Relaxed structures: Sr2Au3Bi

One point defect at a time was put into Sr2Au3Bi: Au vacancy (site 1 of 2); Au vacancy (site 2 of 2); Bi vacancy. The perfect cell has 36 atoms. Its lattice was held, and the atoms relaxed.

Sr2Au3Bi (Fmmm), relaxed in r2SCAN:
{"group": "Fmmm", "cell": {"a": 8.231, "b": 9.706, "c": 16.703}, "sites": [["Au", "8i", 0, 0, 0.1649], ["Au", "16m", 0, 0.2437, 0.082], ["Bi", "8i", 0, 0, 0.3366], ["Sr", "8f", 0.25, 0.25, 0.25], ["Sr", "8g", 0.2346, 0, 0]]}

Sr2Au3Bi (Fmmm), relaxed in PBEsol:
{"group": "Fmmm", "cell": {"a": 8.061, "b": 9.616, "c": 16.572}, "sites": [["Au", "8i", 0, 0, 0.1649], ["Au", "16m", 0, 0.2443, 0.0821], ["Bi", "8i", 0, 0, 0.3362], ["Sr", "8f", 0.25, 0.25, 0.25], ["Sr", "8g", 0.2354, 0, 0]]}

A neutral Au vacancy (site 1 of 2) in Sr2Au3Bi (Fmmm), 36-atom cell, relaxed in r2SCAN:
{"group": "Fmm2", "cell": {"a": 9.706, "b": 24.692, "c": 16.703}, "sites": [["Au", "4a", 0, 0, 0.8313], ["Au", "8c", 0, 0.1659, 0.0015], ["Au", "8c", 0, 0.1664, 0.3314], ["Au", "8d", 0.2386, 0, 0.5856], ["Au", "8d", 0.2462, 0, 0.7494], ["Au", "16e", 0.2434, 0.1673, 0.2483], ["Au", "16e", 0.2437, 0.1662, 0.0844], ["Bi", "4a", 0, 0, 0.0049], ["Bi", "4a", 0, 0, 0.3342], ["Bi", "8c", 0, 0.1652, 0.503], ["Bi", "8c", 0, 0.1674, 0.8294], ["Sr", "8b", 0.25, 0.25, 0.4175], ["Sr", "8c", 0, 0.0777, 0.6673], ["Sr", "8c", 0, 0.0874, 0.1676], ["Sr", "8c", 0, 0.2448, 0.1656], ["Sr", "16e", 0.2475, 0.0832, 0.9151]]}

A neutral Au vacancy (site 1 of 2) in Sr2Au3Bi (Fmmm), 36-atom cell, relaxed in PBEsol:
{"group": "Fmm2", "cell": {"a": 9.616, "b": 24.184, "c": 16.572}, "sites": [["Au", "4a", 0, 0, 0.831], ["Au", "8c", 0, 0.1649, 0.0014], ["Au", "8c", 0, 0.1667, 0.3314], ["Au", "8d", 0.2401, 0, 0.5856], ["Au", "8d", 0.2476, 0, 0.7494], ["Au", "16e", 0.244, 0.1677, 0.2483], ["Au", "16e", 0.2442, 0.1654, 0.0843], ["Bi", "4a", 0, 0, 0.0044], ["Bi", "4a", 0, 0, 0.3365], ["Bi", "8c", 0, 0.1654, 0.5026], ["Bi", "8c", 0, 0.1678, 0.8295], ["Sr", "8b", 0.25, 0.25, 0.4181], ["Sr", "8c", 0, 0.078, 0.6672], ["Sr", "8c", 0, 0.0868, 0.1682], ["Sr", "8c", 0, 0.2447, 0.1649], ["Sr", "16e", 0.2474, 0.0834, 0.9148]]}

A neutral Au vacancy (site 2 of 2) in Sr2Au3Bi (Fmmm), 36-atom cell, relaxed in r2SCAN:
35
Lattice="0 -4.8532 -8.3514 0 -4.8532 8.3514 -12.3461 4.8532 0" pbc="T T T"
Bi -8.231 -0.092 -5.662
Au -0.002 -4.842 -5.595
Sr -2.052 -2.415 -4.178
Sr -10.286 -2.426 -4.137
Sr -6.176 -2.426 -4.137
Au -4.114 -4.843 -2.751
Au -8.231 -0.004 -2.781
Bi -0.006 -4.84 -2.727
Bi -4.11 0.014 -2.727
Au -0.012 -7.328 -1.367
Au -4.118 -7.207 -1.366
Au -4.103 -2.475 -1.367
Au -8.231 -2.372 -1.373
Au -12.343 2.5 -1.366
Au -8.231 2.315 -1.324
Sr -10.411 -4.822 -0.006
Sr -6.051 -4.822 -0.006
Sr -2.18 -4.842 0.005
Sr -10.147 -0.008 -0.002
Sr -6.314 -0.008 -0.002
Sr -1.935 0.011 0.005
Au -0.008 -7.328 1.373
Au -4.108 -7.207 1.372
Au -4.108 -2.475 1.373
Au -8.231 -2.407 1.386
Au -0.007 -2.354 1.372
Bi -12.333 0.013 2.733
Au -8.231 -0.009 2.701
Bi -4.128 0.013 2.733
Au -4.114 -4.842 2.756
Sr -10.258 -2.449 4.154
Sr -6.203 -2.449 4.154
Sr -2.064 -2.415 4.174
Au -0.001 -4.843 5.6
Bi -8.231 -0.043 5.608

A neutral Au vacancy (site 2 of 2) in Sr2Au3Bi (Fmmm), 36-atom cell, relaxed in PBEsol:
35
Lattice="0 -4.8079 -8.2858 0 -4.8079 8.2858 -12.0921 4.8079 0" pbc="T T T"
Au -0.003 -4.797 -5.551
Bi -8.061 -0.114 -5.628
Sr -10.081 -2.402 -4.103
Sr -6.042 -2.402 -4.103
Sr -2.008 -2.392 -4.144
Au -8.061 0 -2.767
Au -4.032 -4.798 -2.729
Bi -0.005 -4.793 -2.71
Bi -4.026 0.015 -2.71
Au -0.015 -7.253 -1.357
Au -4.037 -7.145 -1.355
Au -4.016 -2.445 -1.357
Au -8.061 -2.347 -1.359
Au -12.086 2.471 -1.355
Au -8.061 2.305 -1.33
Sr -10.199 -4.774 -0.006
Sr -5.924 -4.774 -0.006
Sr -2.128 -4.796 0.004
Sr -9.945 -0.003 -0.001
Sr -6.178 -0.003 -0.001
Sr -1.903 0.012 0.004
Au -0.01 -7.254 1.363
Au -4.011 -7.146 1.363
Au -8.061 -2.395 1.38
Au -4.021 -2.446 1.363
Au -0.019 -2.338 1.363
Au -4.028 -4.797 2.735
Bi -12.079 0.013 2.718
Au -8.061 -0.027 2.699
Bi -4.044 0.013 2.718
Sr -10.046 -2.428 4.118
Sr -6.077 -2.428 4.118
Sr -2.023 -2.392 4.142
Au -12.091 0.01 5.557
Bi -8.061 -0.032 5.564

A neutral Bi vacancy in Sr2Au3Bi (Fmmm), 36-atom cell, relaxed in r2SCAN:
{"group": "Fmm2", "cell": {"a": 9.706, "b": 24.692, "c": 16.703}, "sites": [["Au", "4a", 0, 0, 0.4973], ["Au", "4a", 0, 0, 0.8287], ["Au", "8c", 0, 0.1612, 0.0019], ["Au", "8c", 0, 0.1662, 0.3315], ["Au", "8d", 0.2418, 0, 0.5856], ["Au", "8d", 0.2472, 0, 0.2514], ["Au", "16e", 0.2429, 0.1639, 0.0847], ["Au", "16e", 0.2443, 0.1663, 0.2488], ["Bi", "4a", 0, 0, 0.0026], ["Bi", "8c", 0, 0.165, 0.5031], ["Bi", "8c", 0, 0.1676, 0.8307], ["Sr", "8b", 0.25, 0.25, 0.4201], ["Sr", "8c", 0, 0.0774, 0.6666], ["Sr", "8c", 0, 0.0839, 0.1712], ["Sr", "8c", 0, 0.2435, 0.1642], ["Sr", "16e", 0.2437, 0.08, 0.4136]]}

A neutral Bi vacancy in Sr2Au3Bi (Fmmm), 36-atom cell, relaxed in PBEsol:
{"group": "Fmm2", "cell": {"a": 9.616, "b": 24.184, "c": 16.572}, "sites": [["Au", "4a", 0, 0, 0.4994], ["Au", "4a", 0, 0, 0.8308], ["Au", "8c", 0, 0.1564, 0.0017], ["Au", "8c", 0, 0.1706, 0.3314], ["Au", "8d", 0.2441, 0, 0.5847], ["Au", "8d", 0.2493, 0, 0.75], ["Au", "16e", 0.243, 0.1613, 0.0848], ["Au", "16e", 0.2451, 0.1683, 0.2488], ["Bi", "4a", 0, 0, 0.0025], ["Bi", "8c", 0, 0.164, 0.5029], ["Bi", "8c", 0, 0.1692, 0.8314], ["Sr", "8b", 0.25, 0.25, 0.4232], ["Sr", "8c", 0, 0.078, 0.6675], ["Sr", "8c", 0, 0.0838, 0.1744], ["Sr", "8c", 0, 0.2435, 0.1615], ["Sr", "16e", 0.2409, 0.0803, 0.4113]]}
